Computed properties of Pb8S3Se4Te (P4/mmm)

The starting structure is that of Pb2SSe (P4/mmm), with 1/4 of the S replaced by Te in one ordered arrangement.

Method
The geometry is from r2SCAN (VASP, 500 eV cutoff) under symmetry constraints. Single-point runs followed with the hybrid HSE06 (VASP). Values from PBEsol (VASP) follow a separate relaxation.

Computing times, on virtual CPUs of a shared Intel Xeon server
Method | k-points | One run
r2SCAN (VASP) | 6×6×1 | not given
r2SCAN (GPAW) | 6×6×1 | 28 min on 8 CPUs
PBEsol (VASP) | 6×6×1 | not given
SCAN+rVV10 (VASP) | 6×6×1 | not given
SCAN (VASP) | 6×6×1 | not given
HSE06 (VASP) | 8×8×1 | not given
One run is the wall time to compute the 16-atom cell from scratch, at fixed geometry with those k-points, plus any analysis of its bands, orbitals and charges, which differs between methods. HSE06 (VASP) takes its exact exchange from every second k-point along each axis.

Spin-orbit coupling is left out of the properties listed below, though the crystal holds Pb and Te. The formation energy's elemental references include the S8 molecule.

Structure
data_Pb8S3Se4Te
_symmetry_space_group_name_H-M 'P4/mmm'
_symmetry_Int_Tables_number 123
_cell_length_a 4.356
_cell_length_b 4.356
_cell_length_c 24.614
_cell_angle_alpha 90
_cell_angle_beta 90
_cell_angle_gamma 90
loop_
_atom_site_label
_atom_site_fract_x
_atom_site_fract_y
_atom_site_fract_z
S1 0 0 0.246
S2 0 0 0
Se1 0.5 0.5 0.3717
Se2 0.5 0.5 0.1236
Te1 0 0 0.5
Pb1 0 0 0.3665
Pb2 0.5 0.5 0.2478
Pb3 0 0 0.1229
Pb4 0.5 0.5 0
Pb5 0.5 0.5 0.5

Stability
At 0 K, the machine-learned potential PET-OMat-S finds it unstable, with imaginary vibration at the zone centre (down to 55i cm⁻¹).

Properties
Property | r2SCAN | HSE06 | PBEsol
Band gap (eV) | 0.36 | 0.50 | 0.00
Formation energy (eV/atom) | −0.631 | n/a | −0.497
Volume per atom (Å³) | 29.19 | n/a | 28.07
Harmonic-mean electron mass (m_e) | 0.167 | n/a | n/a
Harmonic-mean hole mass (m_e) | 0.18 | n/a | n/a

In r2SCAN the gap is direct; the valence edge is mainly Te p and Pb s; the conduction edge is mainly Pb p and S s.